Relaxed structures: TiMoS3Se

In TiMoS3Se, every Mo atom was replaced by Sn, W or Re. Each began in the structure of TiMoS3Se, and the atoms and the lattice relaxed within its symmetry.

TiSnS3Se (P3m1), spin-polarized, unstable to distortion according to a learned potential, relaxed in PBE+D3(BJ) (VASP):
{"group": "P3m1", "cell": {"a": 3.499, "c": 11.564}, "sites": [["S", "1b", "1/3", "2/3", 0.6031], ["S", "1c", "2/3", "1/3", 0.1267], ["S", "1c", "2/3", "1/3", 0.3757], ["Se", "1b", "1/3", "2/3", 0.9002], ["Sn", "1c", "2/3", "1/3", 0.7422], ["Ti", "1b", "1/3", "2/3", 0.2521]]}
